Relaxed structures: InGa2SbAs2

In InGa2SbAs2, one Ga atom in 8 (next to 1 As and 3 Sb) was replaced by Fe or Zn. All runs used one cell of 24 atoms, in which the atoms and the lattice relaxed.

Fe substituting for Ga (next to 1 As and 3 Sb) in InGa2SbAs2 (P3m1), 1 in 8, spin-polarized, relaxed in LDA (VASP):
{"group": "P3m1", "cell": {"a": 8.284, "c": 10.247}, "sites": [["As", "1a", 0, 0, 0.1026], ["As", "1b", "1/3", "2/3", 0.7417], ["As", "3d", 0, 0.5, 0.0915], ["As", "3d", 0.3328, 0.1664, 0.7442], ["Fe", "1a", 0, 0, 0.3214], ["Ga", "1c", "2/3", "1/3", 0.6731], ["Ga", "3d", 0.0036, 0.5018, 0.3275], ["Ga", "3d", 0.1664, 0.3328, 0.6716], ["In", "1b", "1/3", "2/3", 0.9979], ["In", "3d", 0.3304, 0.1652, 0.9998], ["Sb", "1c", "2/3", "1/3", 0.4168], ["Sb", "3d", 0.1556, 0.3112, 0.4142]]}

Zn substituting for Ga (next to 1 As and 3 Sb) in InGa2SbAs2 (P3m1), 1 in 8, relaxed in LDA (VASP):
{"group": "P3m1", "cell": {"a": 8.298, "c": 10.317}, "sites": [["As", "1a", 0, 0, 0.0914], ["As", "1b", "1/3", "2/3", 0.7471], ["As", "3d", 0.334, 0.167, 0.744], ["As", "3d", 0.5006, 0.0012, 0.0921], ["Ga", "1c", "2/3", "1/3", 0.6717], ["Ga", "3d", 0.0039, 0.5019, 0.3262], ["Ga", "3d", 0.1675, 0.3349, 0.6725], ["In", "1b", "1/3", "2/3", 0.0006], ["In", "3d", 0.3312, 0.1656, 0.9976], ["Sb", "1c", "2/3", "1/3", 0.4167], ["Sb", "3d", 0.1631, 0.3263, 0.4185], ["Zn", "1a", 0, 0, 0.3202]]}
